Relaxed structures: In2Ge2O7

In In2Ge2O7, one Ge atom in 6 was replaced by Ga or Sb. All runs used one cell of 33 atoms, in which the atoms and the lattice relaxed.

Ga substituting for Ge in In2Ge2O7 (C2/m), 1 in 6, spin-polarized, relaxed in PBEsol (Quantum ESPRESSO):
33
Lattice="5.5085 0 4.8711 4.3285 -4.4776 -4.8859 4.3285 4.4776 -4.8859" pbc="T T T"
Ge 10.026 0 -7.898
O 8.289 0 -7.283
Ge 6.581 0 -6.836
O 10.425 0 -6.136
O 6.289 -1.461 -5.901
O 6.289 1.461 -5.901
In 7.619 -2.756 -4.878
In 7.619 2.756 -4.878
O 5.66 -2.932 -3.873
O 9.004 -1.485 -3.854
O 9.004 1.485 -3.854
O 5.66 2.932 -3.873
O 4.518 0 -3.502
O 11.299 0 -3.544
Ge 8.731 0 -2.927
O 7.017 0 -2.684
Ge 5.432 0 -1.984
O 2.851 0 -1.27
O 9.497 0 -1.339
O 8.451 -2.936 -1.029
O 5.215 -1.459 -1.011
O 5.215 1.459 -1.011
O 8.451 2.936 -1.029
In 6.593 -2.726 0.036
In 9.815 -1.701 -0.017
In 9.815 1.701 -0.017
In 6.593 2.726 0.036
O 7.955 -1.528 1.099
O 7.955 1.528 1.099
O 3.296 0 1.414
O 5.951 0 1.968
Ge 7.688 0 1.961
Ga 4.436 0 2.923

Sb substituting for Ge in In2Ge2O7 (C2/m), 1 in 6, relaxed in PBEsol (Quantum ESPRESSO):
33
Lattice="5.5805 0 4.9751 4.3177 -4.4785 -4.9128 4.3177 4.4785 -4.9128" pbc="T T T"
Ge 9.665 0 -7.846
O 8.15 0 -7.014
Ge 6.357 0 -6.92
O 10.773 0 -6.395
O 6.201 -1.526 -6.001
O 6.201 1.526 -6.001
In 7.595 -2.719 -4.996
In 7.595 2.719 -4.996
In 4.326 -1.682 -4.899
In 4.326 1.682 -4.899
O 5.657 -3.031 -3.9
O 5.657 3.031 -3.9
O 8.921 -1.46 -3.835
O 8.921 1.46 -3.835
O 11.403 0 -3.651
O 4.826 0 -3.645
Ge 8.666 0 -2.846
O 7.139 0 -2.041
Ge 5.362 0 -1.938
O 3.2 0 -1.471
O 9.756 0 -1.421
O 5.207 -1.561 -1.065
O 5.207 1.561 -1.065
O 8.461 -2.811 -0.975
O 8.461 2.811 -0.975
In 6.549 -2.712 0.087
In 6.549 2.712 0.087
O 7.933 -1.457 1.127
O 3.83 0 1.083
O 7.933 1.457 1.127
Ge 7.705 0 2.086
Sb 4.256 0 2.961
O 6.191 0 2.962
